Relaxed structures: CsGeBrI2

In CsGeBrI2, every Cs atom was replaced by Rb or Tl. Each began in the structure of CsGeBrI2, and the atoms and the lattice relaxed within its symmetry.

TlGeBrI2 (Cm), held on the lattice of CsGeBrI2, relaxed in PBEsol (VASP):
{"group": "Cm", "cell": {"a": 8.459, "b": 8.276, "c": 5.607, "beta": 91.54}, "sites": [["Br", "2a", 0.4827, 0, 0.0141], ["Ge", "2a", 0.4746, 0, 0.4656], ["I", "4b", 0.2462, 0.2442, 0.5053], ["Tl", "2a", 0.1124, 0, 0.9477]]}
